Relaxed structures: SbP

One point defect at a time was put into SbP: P vacancy; Sb vacancy. The perfect cell has 32 atoms. Its lattice was held, and the atoms relaxed.

SbP (R3m), relaxed in r2SCAN+D3(BJ) (our DFT code):
{"group": "R3m", "cell": {"a": 3.921, "c": 10.378}, "sites": [["P", "3a", 0, 0, 0.4623], ["Sb", "3a", 0, 0, 0.0001]]}

SbP (R3m), relaxed in rVV10 (our DFT code):
{"group": "R3m", "cell": {"a": 3.998, "c": 10.927}, "sites": [["P", "3a", 0, 0, 0.4591], ["Sb", "3a", 0, 0, 0.0033]]}

SbP (R3m), relaxed in r2SCAN+D3(BJ)-ATM (our DFT code):
{"group": "R3m", "cell": {"a": 3.925, "c": 10.429}, "sites": [["P", "3a", 0, 0, 0.4618], ["Sb", "3a", 0, 0, 0.0006]]}

SbP (R3m), relaxed in LDA (CP2K):
{"group": "R3m", "cell": {"a": 3.914, "c": 10.106}, "sites": [["P", "3a", 0, 0, 0.4635], ["Sb", "3a", 0, 0, 0.9989]]}

A neutral P vacancy in SbP (R3m), 32-atom cell, relaxed in r2SCAN+D3(BJ) (our DFT code):
{"group": "R3m", "cell": {"a": 15.684, "c": 10.378}, "sites": [["P", "9b", 0.0051, 0.5026, 0.5341], ["P", "9b", 0.0837, 0.1675, 0.2043], ["P", "9b", 0.1669, 0.0834, 0.8745], ["P", "18c", 0.0042, 0.2535, 0.542], ["Sb", "3a", 0, 0, 0.0006], ["Sb", "9b", 0.0797, 0.1594, 0.652], ["Sb", "9b", 0.1672, 0.3345, 0.3343], ["Sb", "9b", 0.1681, 0.084, 0.333], ["Sb", "18c", 0.0012, 0.2489, 0.002]]}

A neutral P vacancy in SbP (R3m), 32-atom cell, relaxed in rVV10 (our DFT code):
{"group": "R3m", "cell": {"a": 15.993, "c": 10.927}, "sites": [["P", "9b", 0.0042, 0.5021, 0.5364], ["P", "9b", 0.0837, 0.1674, 0.2089], ["P", "9b", 0.166, 0.083, 0.8777], ["P", "18c", 0.0035, 0.2522, 0.5438], ["Sb", "3a", 0, 0, 0.0009], ["Sb", "9b", 0.0808, 0.1616, 0.6529], ["Sb", "9b", 0.1675, 0.335, 0.3314], ["Sb", "9b", 0.1692, 0.0846, 0.3286], ["Sb", "18c", 0.0009, 0.2495, 0.9982]]}

A neutral P vacancy in SbP (R3m), 32-atom cell, relaxed in r2SCAN+D3(BJ)-ATM (our DFT code):
{"group": "R3m", "cell": {"a": 15.7, "c": 10.429}, "sites": [["P", "9b", 0.0051, 0.5026, 0.5346], ["P", "9b", 0.0838, 0.1675, 0.2046], ["P", "9b", 0.1668, 0.0834, 0.8751], ["P", "18c", 0.0043, 0.2535, 0.5423], ["Sb", "3a", 0, 0, 0.0006], ["Sb", "9b", 0.0799, 0.1597, 0.6518], ["Sb", "9b", 0.1673, 0.3346, 0.3337], ["Sb", "9b", 0.1681, 0.084, 0.3325], ["Sb", "18c", 0.0011, 0.2489, 0.0017]]}

A neutral P vacancy in SbP (R3m), 32-atom cell, relaxed in LDA (CP2K):
{"group": "R3m", "cell": {"a": 15.657, "c": 10.106}, "sites": [["P", "9b", 0.0046, 0.5023, 0.533], ["P", "9b", 0.0834, 0.1669, 0.2008], ["P", "9b", 0.1676, 0.0838, 0.8712], ["P", "18c", 0.0038, 0.2528, 0.5387], ["Sb", "3a", 0, 0, 0.0019], ["Sb", "9b", 0.0796, 0.1592, 0.6575], ["Sb", "9b", 0.1671, 0.3342, 0.3367], ["Sb", "9b", 0.1676, 0.0838, 0.3348], ["Sb", "18c", 0.0009, 0.2492, 0.0041]]}

A neutral Sb vacancy in SbP (R3m), 32-atom cell, relaxed in r2SCAN+D3(BJ) (our DFT code):
{"group": "R3m", "cell": {"a": 15.684, "c": 10.378}, "sites": [["P", "3a", 0, 0, 0.5363], ["P", "9b", 0.0008, 0.5004, 0.5359], ["P", "9b", 0.0847, 0.1693, 0.2078], ["P", "9b", 0.168, 0.084, 0.8695], ["P", "18c", 0.0868, 0.419, 0.206], ["Sb", "9b", 0.0828, 0.1656, 0.6667], ["Sb", "9b", 0.167, 0.0835, 0.3325], ["Sb", "9b", 0.169, 0.3379, 0.3424], ["Sb", "18c", 0.0881, 0.4179, 0.6613]]}

A neutral Sb vacancy in SbP (R3m), 32-atom cell, relaxed in rVV10 (our DFT code):
{"group": "R3m", "cell": {"a": 15.993, "c": 10.927}, "sites": [["P", "3a", 0, 0, 0.5402], ["P", "9b", 0.085, 0.17, 0.2108], ["P", "9b", 0.1668, 0.3336, 0.8712], ["P", "9b", 0.1705, 0.0853, 0.8682], ["P", "18c", 0.0873, 0.4189, 0.2105], ["Sb", "9b", 0.0826, 0.1652, 0.6656], ["Sb", "9b", 0.1665, 0.0832, 0.3273], ["Sb", "9b", 0.1691, 0.3383, 0.3414], ["Sb", "18c", 0.0886, 0.418, 0.658]]}

A neutral Sb vacancy in SbP (R3m), 32-atom cell, relaxed in r2SCAN+D3(BJ)-ATM (our DFT code):
{"group": "R3m", "cell": {"a": 15.7, "c": 10.429}, "sites": [["P", "3a", 0, 0, 0.5365], ["P", "9b", 0.0009, 0.5004, 0.5363], ["P", "9b", 0.0846, 0.1693, 0.2084], ["P", "9b", 0.1684, 0.0842, 0.8695], ["P", "18c", 0.0869, 0.419, 0.2065], ["Sb", "9b", 0.0828, 0.1656, 0.6664], ["Sb", "9b", 0.167, 0.0835, 0.3322], ["Sb", "9b", 0.169, 0.3379, 0.3422], ["Sb", "18c", 0.0881, 0.4178, 0.6608]]}

A neutral Sb vacancy in SbP (R3m), 32-atom cell, relaxed in LDA (CP2K):
{"group": "R3m", "cell": {"a": 15.657, "c": 10.106}, "sites": [["P", "3a", 0, 0, 0.5346], ["P", "9b", 0.0002, 0.5001, 0.534], ["P", "9b", 0.085, 0.17, 0.2046], ["P", "9b", 0.1714, 0.0857, 0.8678], ["P", "18c", 0.0873, 0.4193, 0.2039], ["Sb", "9b", 0.0829, 0.1657, 0.6691], ["Sb", "9b", 0.166, 0.083, 0.3333], ["Sb", "9b", 0.1689, 0.3379, 0.3439], ["Sb", "18c", 0.0866, 0.416, 0.6648]]}
